Relaxed structures: Ir2Cu2Pd

In Ir2Cu2Pd, every Pd atom was replaced by Ni, Rh, Ag or Pt. Each began in the structure of Ir2Cu2Pd, and the atoms and the lattice relaxed within its symmetry.

Ir2Cu2Pd (R-3m), relaxed in PBEsol (our DFT code):
{"group": "R-3m", "cell": {"a": 2.685, "c": 31.835}, "sites": [["Cu", "6c", 0, 0, 0.3995], ["Ir", "6c", 0, 0, 0.2007], ["Pd", "3a", 0, 0, 0]]}

Ir2Cu2Pd (R-3m), relaxed in r2SCAN+rVV10 (our DFT code):
{"group": "R-3m", "cell": {"a": 2.69, "c": 31.805}, "sites": [["Cu", "6c", 0, 0, 0.3995], ["Ir", "6c", 0, 0, 0.2008], ["Pd", "3a", 0, 0, 0]]}

Ir2Cu2Pd (R-3m), relaxed in mBEEF (VASP):
{"group": "R-3m", "cell": {"a": 2.667, "c": 31.787}, "sites": [["Cu", "6c", 0, 0, 0.4001], ["Ir", "6c", 0, 0, 0.2002], ["Pd", "3a", 0, 0, 0]]}

Ir2Cu2Pd (R-3m), relaxed in HSE03 (our DFT code):
{"group": "R-3m", "cell": {"a": 2.7, "c": 32.133}, "sites": [["Cu", "6c", 0, 0, 0.3999], ["Ir", "6c", 0, 0, 0.1999], ["Pd", "3a", 0, 0, 0]]}

Ir2Cu2Pd (R-3m), relaxed in HSE06 (our DFT code):
{"group": "R-3m", "cell": {"a": 2.7, "c": 32.094}, "sites": [["Cu", "6c", 0, 0, 0.3998], ["Ir", "6c", 0, 0, 0.1999], ["Pd", "3a", 0, 0, 0]]}

Ir2Cu2Pd (R-3m), relaxed in LDA (SIESTA):
{"group": "R-3m", "cell": {"a": 2.663, "c": 31.603}, "sites": [["Cu", "6c", 0, 0, 0.3992], ["Ir", "6c", 0, 0, 0.2009], ["Pd", "3a", 0, 0, 0]]}

Ir2Cu2Ni (started in C2/m), spin-polarized, relaxed in PBEsol (our DFT code) (doubtful: it relaxed to a cell whose proportions differ from the given one's by over 8%):
{"group": "R-3m", "cell": {"a": 2.643, "c": 31.084}, "sites": [["Cu", "6c", 0, 0, 0.3957], ["Ir", "6c", 0, 0, 0.202], ["Ni", "3a", 0, 0, 0]]}

Ir2Cu2Ni (C2/m), spin-polarized, relaxed in HSE03 (our DFT code):
{"group": "C2/m", "cell": {"a": 4.605, "b": 2.659, "c": 10.737, "beta": 98.17}, "sites": [["Cu", "4i", 0.1022, 0.5, 0.8075], ["Ir", "4i", 0.2005, 0, 0.6021], ["Ni", "2a", 0, 0, 0]]}

Ir2Cu2Ni (C2/m), spin-polarized, relaxed in HSE06 (our DFT code):
{"group": "C2/m", "cell": {"a": 4.602, "b": 2.658, "c": 10.733, "beta": 98.16}, "sites": [["Cu", "4i", 0.1021, 0.5, 0.8074], ["Ir", "4i", 0.2004, 0, 0.602], ["Ni", "2a", 0, 0, 0]]}

Ir2Cu2Ag (started in C2/m), relaxed in PBEsol (our DFT code) (doubtful: it relaxed to a cell whose proportions differ from the given one's by over 8%):
{"group": "R-3m", "cell": {"a": 2.7, "c": 32.355}, "sites": [["Ag", "3a", 0, 0, 0], ["Cu", "6c", 0, 0, 0.4015], ["Ir", "6c", 0, 0, 0.2001]]}

Ir2Cu2Ag (C2/m), relaxed in HSE03 (our DFT code):
{"group": "C2/m", "cell": {"a": 4.703, "b": 2.713, "c": 11.086, "beta": 98.25}, "sites": [["Ag", "2a", 0, 0, 0], ["Cu", "4i", 0.0979, 0.5, 0.7921], ["Ir", "4i", 0.1996, 0, 0.5974]]}

Ir2Cu2Pt (started in C2/m), relaxed in PBEsol (our DFT code) (doubtful: it relaxed to a cell whose proportions differ from the given one's by over 8%):
{"group": "R-3m", "cell": {"a": 2.692, "c": 31.952}, "sites": [["Cu", "6c", 0, 0, 0.4], ["Ir", "6c", 0, 0, 0.2005], ["Pt", "3a", 0, 0, 0]]}

Ir2Cu2Pt (C2/m), relaxed in r2SCAN+rVV10 (our DFT code):
{"group": "C2/m", "cell": {"a": 4.669, "b": 2.696, "c": 10.755, "beta": 98.29}, "sites": [["Cu", "4i", 0.0999, 0.5, 0.7999], ["Ir", "4i", 0.2004, 0, 0.6017], ["Pt", "2a", 0, 0, 0]]}

Ir2Cu2Pt (C2/m), relaxed in mBEEF (VASP):
{"group": "C2/m", "cell": {"a": 4.621, "b": 2.666, "c": 10.721, "beta": 98.33}, "sites": [["Cu", "4i", 0.1, 0.5, 0.7994], ["Ir", "4i", 0.2004, 0, 0.6005], ["Pt", "2a", 0, 0, 0]]}

Ir2Cu2Pt (C2/m), relaxed in HSE03 (our DFT code):
{"group": "C2/m", "cell": {"a": 4.672, "b": 2.697, "c": 10.91, "beta": 98.22}, "sites": [["Cu", "4i", 0.0994, 0.5, 0.7987], ["Ir", "4i", 0.1995, 0, 0.5989], ["Pt", "2a", 0, 0, 0]]}

Ir2Cu2Pt (C2/m), relaxed in HSE06 (our DFT code):
{"group": "C2/m", "cell": {"a": 4.668, "b": 2.695, "c": 10.908, "beta": 98.19}, "sites": [["Cu", "4i", 0.0993, 0.5, 0.7987], ["Ir", "4i", 0.1994, 0, 0.5987], ["Pt", "2a", 0, 0, 0]]}

Ir2Cu2Pt (C2/m), relaxed in LDA (SIESTA):
{"group": "C2/m", "cell": {"a": 4.629, "b": 2.672, "c": 10.691, "beta": 98.25}, "sites": [["Cu", "4i", 0.1003, 0.5, 0.8005], ["Ir", "4i", 0.2007, 0, 0.6021], ["Pt", "2a", 0, 0, 0]]}

Ir2Cu2Ni (R-3m), held on the lattice of Ir2Cu2Pd, spin-polarized, relaxed in r2SCAN (our DFT code):
{"group": "R-3m", "cell": {"a": 2.699, "c": 31.941}, "sites": [["Cu", "6c", 0, 0, 0.3965], ["Ir", "6c", 0, 0, 0.2012], ["Ni", "3a", 0, 0, 0]]}

Ir2Cu2Ni (started in R-3m), held on the lattice of Ir2Cu2Pd, spin-polarized, relaxed in PBEsol (our DFT code):
{"group": "C2/m", "cell": {"a": 4.65, "b": 2.685, "c": 10.724, "beta": 98.3}, "sites": [["Cu", "4i", 0.1036, 0.5, 0.8108], ["Ir", "4i", 0.2012, 0, 0.6038], ["Ni", "2a", 0, 0, 0]]}

Ir2Cu2Ni (R-3m), held on the lattice of Ir2Cu2Pd, spin-polarized, relaxed in HSE03 (our DFT code):
{"group": "R-3m", "cell": {"a": 2.7, "c": 32.138}, "sites": [["Cu", "6c", 0, 0, 0.3981], ["Ir", "6c", 0, 0, 0.2002], ["Ni", "3a", 0, 0, 0]]}

Ir2Cu2Ni (R-3m), held on the lattice of Ir2Cu2Pd, spin-polarized, relaxed in HSE06 (our DFT code):
{"group": "R-3m", "cell": {"a": 2.699, "c": 32.097}, "sites": [["Cu", "6c", 0, 0, 0.398], ["Ir", "6c", 0, 0, 0.2002], ["Ni", "3a", 0, 0, 0]]}
